Crystal record: Hf2ZrMoN4 (P2/m)

This crystal was modelled from Hf2ZrTiN4 (P2/m; itself made from TiN by substitution) by replacing Ti by Mo.

We optimised the atoms and lattice with plane-wave PBEsol in Quantum ESPRESSO, keeping the symmetry. For comparison we relaxed it with the machine-learned potential PET-OMat-S.

Computing times, on virtual CPUs of a shared server
Method | k-points | One run
PBEsol (Quantum ESPRESSO) | 8×13×8 | 2.1 min on 16 CPUs
r2SCAN+rVV10 (VASP) | 8×13×8 | not given
PET-OMat-S | n/a | under 1 s on 1 CPU
One run is the wall time to compute the 8-atom cell from scratch, at fixed geometry with those k-points, plus any analysis of its bands, orbitals and charges, which differs between methods.

The density of states is a broadened average over interpolated bands, and can be 20% or more from the value at the Fermi level itself.

Monoclinic, P2/m (No. 10), with a = 5.444 Å, b = 3.170 Å, c = 5.469 Å, β = 109.8°
N 2m (0.747, 0, 0.242), 2n (0.249, 1/2, 0.240)
Mo 1f (0, 1/2, 1/2)
Zr 1g (1/2, 0, 1/2)
Hf 1a (0, 0, 0), 1e (1/2, 1/2, 0)

At 0 K, PET-OMat-S finds it unstable, with imaginary vibration at the zone centre (down to 99i cm⁻¹).

Formation energy (eV/atom): PBEsol gives −1.587, PET-OMat-S gives −1.437
Volume per atom (Å³): PBEsol gives 11.10, PET-OMat-S gives 11.41
Bulk modulus (GPa): PET-OMat-S gives 262
Density of states at E_F (states/eV per atom): PBEsol gives 0.27

It has no band gap in PBEsol, and the states at the Fermi level are mainly Mo d and Hf d.